Relaxed structures: Ta2CrRu

In Ta2CrRu, one Ru atom in 8 was replaced by Mn, Cu or Au. All runs used one cell of 32 atoms, in which the atoms and the lattice relaxed.

Ta2CrRu (Fm-3m), relaxed in r2SCAN+rVV10:
{"group": "Fm-3m", "cell": {"a": 6.22}, "sites": [["Cr", "4a", 0, 0, 0], ["Ru", "4b", 0, 0, 0.5], ["Ta", "8c", 0.25, 0.25, 0.25]]}

Ta2CrRu (Fm-3m), relaxed in HSE06:
{"group": "Fm-3m", "cell": {"a": 6.226}, "sites": [["Cr", "4a", 0, 0, 0], ["Ru", "4b", 0, 0, 0.5], ["Ta", "8c", 0.25, 0.25, 0.25]]}

Mn substituting for Ru in Ta2CrRu (Fm-3m), 1 in 8, relaxed in r2SCAN:
{"group": "Fm-3m", "cell": {"a": 12.443}, "sites": [["Cr", "8c", 0.25, 0.25, 0.25], ["Cr", "24e", 0, 0, 0.2501], ["Mn", "4b", 0, 0, 0.5], ["Ru", "4a", 0, 0, 0], ["Ru", "24d", 0, 0.25, 0.25], ["Ta", "32f", 0.1234, 0.1234, 0.3766], ["Ta", "32f", 0.1254, 0.1254, 0.1254]]}

Mn substituting for Ru in Ta2CrRu (Fm-3m), 1 in 8, relaxed in PBEsol:
{"group": "Fm-3m", "cell": {"a": 12.371}, "sites": [["Cr", "8c", 0.25, 0.25, 0.25], ["Cr", "24e", 0, 0, 0.2501], ["Mn", "4b", 0, 0, 0.5], ["Ru", "4a", 0, 0, 0], ["Ru", "24d", 0, 0.25, 0.25], ["Ta", "32f", 0.1234, 0.1234, 0.3766], ["Ta", "32f", 0.1253, 0.1253, 0.1253]]}

Mn substituting for Ru in Ta2CrRu (Fm-3m), 1 in 8, relaxed in r2SCAN+rVV10:
{"group": "Fm-3m", "cell": {"a": 12.41}, "sites": [["Cr", "8c", 0.25, 0.25, 0.25], ["Cr", "24e", 0, 0, 0.2501], ["Mn", "4b", 0, 0, 0.5], ["Ru", "4a", 0, 0, 0], ["Ru", "24d", 0, 0.25, 0.25], ["Ta", "32f", 0.1234, 0.1234, 0.3766], ["Ta", "32f", 0.1254, 0.1254, 0.1254]]}

Mn substituting for Ru in Ta2CrRu (Fm-3m), 1 in 8, relaxed in HSE06:
{"group": "Fm-3m", "cell": {"a": 12.425}, "sites": [["Cr", "8c", 0.25, 0.25, 0.25], ["Cr", "24e", 0, 0, 0.2501], ["Mn", "4b", 0, 0, 0.5], ["Ru", "4a", 0, 0, 0], ["Ru", "24d", 0, 0.25, 0.25], ["Ta", "32f", 0.1233, 0.1233, 0.3767], ["Ta", "32f", 0.1254, 0.1254, 0.1254]]}

Cu substituting for Ru in Ta2CrRu (Fm-3m), 1 in 8, relaxed in r2SCAN:
{"group": "Fm-3m", "cell": {"a": 12.46}, "sites": [["Cr", "8c", 0.25, 0.25, 0.25], ["Cr", "24e", 0, 0, 0.2505], ["Cu", "4b", 0, 0, 0.5], ["Ru", "4a", 0, 0, 0], ["Ru", "24d", 0, 0.25, 0.25], ["Ta", "32f", 0.1242, 0.1242, 0.3758], ["Ta", "32f", 0.1252, 0.1252, 0.1252]]}

Cu substituting for Ru in Ta2CrRu (Fm-3m), 1 in 8, relaxed in PBEsol:
{"group": "Fm-3m", "cell": {"a": 12.389}, "sites": [["Cr", "8c", 0.25, 0.25, 0.25], ["Cr", "24e", 0, 0, 0.2504], ["Cu", "4b", 0, 0, 0.5], ["Ru", "4a", 0, 0, 0], ["Ru", "24d", 0, 0.25, 0.25], ["Ta", "32f", 0.1242, 0.1242, 0.3758], ["Ta", "32f", 0.1252, 0.1252, 0.1252]]}

Cu substituting for Ru in Ta2CrRu (Fm-3m), 1 in 8, relaxed in r2SCAN+rVV10:
{"group": "Fm-3m", "cell": {"a": 12.427}, "sites": [["Cr", "8c", 0.25, 0.25, 0.25], ["Cr", "24e", 0, 0, 0.2505], ["Cu", "4b", 0, 0, 0.5], ["Ru", "4a", 0, 0, 0], ["Ru", "24d", 0, 0.25, 0.25], ["Ta", "32f", 0.1241, 0.1241, 0.3759], ["Ta", "32f", 0.1252, 0.1252, 0.1252]]}

Cu substituting for Ru in Ta2CrRu (Fm-3m), 1 in 8, relaxed in HSE06:
{"group": "Fm-3m", "cell": {"a": 12.442}, "sites": [["Cr", "8c", 0.25, 0.25, 0.25], ["Cr", "24e", 0, 0, 0.2504], ["Cu", "4b", 0, 0, 0.5], ["Ru", "4a", 0, 0, 0], ["Ru", "24d", 0, 0.25, 0.25], ["Ta", "32f", 0.1242, 0.1242, 0.3758], ["Ta", "32f", 0.1252, 0.1252, 0.1252]]}

Au substituting for Ru in Ta2CrRu (Fm-3m), 1 in 8, relaxed in r2SCAN:
{"group": "Fm-3m", "cell": {"a": 12.512}, "sites": [["Au", "4b", 0, 0, 0.5], ["Cr", "8c", 0.25, 0.25, 0.25], ["Cr", "24e", 0, 0, 0.2501], ["Ru", "4a", 0, 0, 0], ["Ru", "24d", 0, 0.25, 0.25], ["Ta", "32f", 0.1245, 0.1245, 0.1245], ["Ta", "32f", 0.1272, 0.1272, 0.3728]]}

Au substituting for Ru in Ta2CrRu (Fm-3m), 1 in 8, relaxed in PBEsol:
{"group": "Fm-3m", "cell": {"a": 12.439}, "sites": [["Au", "4b", 0, 0, 0.5], ["Cr", "8c", 0.25, 0.25, 0.25], ["Cr", "24e", 0, 0, 0.2499], ["Ru", "4a", 0, 0, 0], ["Ru", "24d", 0, 0.25, 0.25], ["Ta", "32f", 0.1245, 0.1245, 0.1245], ["Ta", "32f", 0.1271, 0.1271, 0.3729]]}

Au substituting for Ru in Ta2CrRu (Fm-3m), 1 in 8, relaxed in r2SCAN+rVV10:
{"group": "Fm-3m", "cell": {"a": 12.478}, "sites": [["Au", "4b", 0, 0, 0.5], ["Cr", "8c", 0.25, 0.25, 0.25], ["Cr", "24e", 0, 0, 0.2501], ["Ru", "4a", 0, 0, 0], ["Ru", "24d", 0, 0.25, 0.25], ["Ta", "32f", 0.1245, 0.1245, 0.1245], ["Ta", "32f", 0.1272, 0.1272, 0.3728]]}

Au substituting for Ru in Ta2CrRu (Fm-3m), 1 in 8, relaxed in HSE06:
{"group": "Fm-3m", "cell": {"a": 12.494}, "sites": [["Au", "4b", 0, 0, 0.5], ["Cr", "8c", 0.25, 0.25, 0.25], ["Cr", "24e", 0, 0, 0.2501], ["Ru", "4a", 0, 0, 0], ["Ru", "24d", 0, 0.25, 0.25], ["Ta", "32f", 0.1244, 0.1244, 0.1244], ["Ta", "32f", 0.1275, 0.1275, 0.3725]]}
